Relaxed structures: Mn2Fe2Co

In Mn2Fe2Co, one Mn atom in 10 was replaced by Mg, V or Re. All runs used one cell of 25 atoms, in which the atoms and the lattice relaxed.

Mn2Fe2Co (I4/mmm), spin-polarized, relaxed in PBEsol:
{"group": "I4/mmm", "cell": {"a": 2.764, "c": 14.207}, "sites": [["Co", "2a", 0, 0, 0], ["Fe", "4e", 0, 0, 0.4007], ["Mn", "4e", 0, 0, 0.2032]]}

Mg substituting for Mn in Mn2Fe2Co (I4/mmm), 1 in 10, spin-polarized, relaxed in PBEsol:
{"group": "I4", "cell": {"a": 6.216, "c": 14.276}, "sites": [["Co", "2a", 0, 0, 0.4002], ["Co", "8c", 0.1001, 0.2981, 0.9012], ["Fe", "2a", 0, 0, 0.003], ["Fe", "2a", 0, 0, 0.8014], ["Fe", "8c", 0.0999, 0.2988, 0.4993], ["Fe", "8c", 0.1025, 0.3075, 0.3037], ["Mg", "2a", 0, 0, 0.2002], ["Mn", "2a", 0, 0, 0.6018], ["Mn", "8c", 0.1026, 0.2997, 0.6966], ["Mn", "8c", 0.1064, 0.3131, 0.0974]]}

Mg substituting for Mn in Mn2Fe2Co (I4/mmm), 1 in 10, spin-polarized, relaxed in r2SCAN (doubtful):
{"group": "I4", "cell": {"a": 6.406, "c": 14.785}, "sites": [["Co", "2a", 0, 0, 0.3971], ["Co", "8c", 0.1, 0.2997, 0.8985], ["Fe", "2a", 0, 0, 0.8032], ["Fe", "2a", 0, 0, 0.9931], ["Fe", "8c", 0.1015, 0.2987, 0.4923], ["Fe", "8c", 0.1017, 0.3041, 0.3041], ["Mg", "2a", 0, 0, 0.2009], ["Mn", "2a", 0, 0, 0.6028], ["Mn", "8c", 0.0977, 0.2991, 0.7062], ["Mn", "8c", 0.1035, 0.3094, 0.0997]]}

V substituting for Mn in Mn2Fe2Co (I4/mmm), 1 in 10, spin-polarized, relaxed in PBEsol (doubtful):
{"group": "I4", "cell": {"a": 6.212, "c": 14.159}, "sites": [["Co", "2a", 0, 0, 0.4006], ["Co", "8c", 0.1001, 0.2998, 0.9001], ["Fe", "2a", 0, 0, 0.8008], ["Fe", "2a", 0, 0, 0.9989], ["Fe", "8c", 0.1003, 0.2998, 0.499], ["Fe", "8c", 0.1007, 0.301, 0.3011], ["Mn", "2a", 0, 0, 0.6033], ["Mn", "8c", 0.0965, 0.2999, 0.6969], ["Mn", "8c", 0.1006, 0.3001, 0.1025], ["V", "2a", 0, 0, 0.1984]]}

V substituting for Mn in Mn2Fe2Co (I4/mmm), 1 in 10, spin-polarized, relaxed in r2SCAN (doubtful):
{"group": "I4", "cell": {"a": 6.398, "c": 14.549}, "sites": [["Co", "2a", 0, 0, 0.5992], ["Co", "8c", 0.1004, 0.2998, 0.0982], ["Fe", "2a", 0, 0, 0.0018], ["Fe", "2a", 0, 0, 0.1938], ["Fe", "8c", 0.1004, 0.2999, 0.6931], ["Fe", "8c", 0.1007, 0.3012, 0.5019], ["Mn", "2a", 0, 0, 0.8031], ["Mn", "8c", 0.0961, 0.2996, 0.9042], ["Mn", "8c", 0.1015, 0.3027, 0.3021], ["V", "2a", 0, 0, 0.4038]]}

Re substituting for Mn in Mn2Fe2Co (I4/mmm), 1 in 10, spin-polarized, relaxed in PBEsol:
{"group": "I4", "cell": {"a": 6.224, "c": 14.268}, "sites": [["Co", "2a", 0, 0, 0.4], ["Co", "8c", 0.0999, 0.2994, 0.9006], ["Fe", "2a", 0, 0, 0.801], ["Fe", "2a", 0, 0, 0.9992], ["Fe", "8c", 0.1013, 0.2983, 0.4984], ["Fe", "8c", 0.1017, 0.3044, 0.3027], ["Mn", "2a", 0, 0, 0.6039], ["Mn", "8c", 0.0983, 0.2992, 0.6976], ["Mn", "8c", 0.1017, 0.3066, 0.1005], ["Re", "2a", 0, 0, 0.1967]]}
